Relaxed structures: Te

In strained Te, one Te atom in 24 (site 2 of 2) was replaced by As or Sb. All runs used one cell of 24 atoms, in which the atoms and the lattice normal to the strained plane relaxed.

Te (C2), under +1.5% of biaxial strain in the (11-20) plane, relaxed in PBE+D3(BJ) (VASP):
{"group": "C2", "cell": {"a": 7.569, "b": 4.276, "c": 6.05, "beta": 90.0}, "sites": [["Te", "2b", 0, 0.7166, 0.5], ["Te", "4c", 0.1391, 0.1417, 0.8335]]}

As substituting for Te (site 2 of 2) in Te (C2), under +1.5% of biaxial strain in the (11-20) plane, 1 in 24, relaxed in PBE+D3(BJ) (VASP):
24
Lattice="-6.0502 7.5687 0 -6.0502 -7.5687 0 6.0502 0 8.4872" pbc="T T T"
Te -8.081 -1.067 0.629
Te -1.979 -1.052 0.637
Te -10.122 1.052 0.637
Te -4.02 1.067 0.629
Te -6.026 -3.867 0.922
Te -6.075 3.867 0.922
Te -2.025 -4.84 2.739
Te -4.025 -2.729 2.739
Te -1.78 2.449 2.761
Te -4.271 5.12 2.761
Te -6.05 0 3.022
As 0 0 3.004
Te -1.895 -1.028 4.765
Te -4.001 1.042 4.827
Te 1.895 1.028 4.765
Te -2.049 6.527 4.827
Te 0.009 -3.758 5.15
Te -0.009 3.758 5.15
Te -2.018 -4.84 6.977
Te -4.032 -2.729 6.977
Te 2.025 -2.713 6.983
Te -2.025 2.713 6.983
Te -6.05 0 7.273
Te 0 0 7.284

Sb substituting for Te (site 2 of 2) in Te (C2), under +1.5% of biaxial strain in the (11-20) plane, 1 in 24, relaxed in PBE+D3(BJ) (VASP):
24
Lattice="-6.0502 7.5687 0 -6.0502 -7.5687 0 6.0502 0 8.5622" pbc="T T T"
Te -8.084 -1.057 0.643
Te -1.997 -1.074 0.574
Te -10.104 1.074 0.574
Te -4.017 1.057 0.643
Te -6.02 -3.808 0.924
Te -6.08 3.808 0.924
Te -2.038 -4.847 2.766
Te -4.012 -2.721 2.766
Te -1.82 2.56 2.767
Te -4.23 5.008 2.767
Sb 0 0 2.971
Te -6.05 0 3.058
Te -1.981 -1.062 4.891
Te -4.014 1.055 4.86
Te 1.981 1.062 4.891
Te -2.036 6.514 4.86
Te -0.02 -3.766 5.207
Te 0.02 3.766 5.207
Te 2.013 -2.72 7.024
Te -2.013 2.72 7.024
Te -1.995 -4.821 7.087
Te -4.055 -2.748 7.087
Te -6.05 0 7.295
Te 0 0 7.372
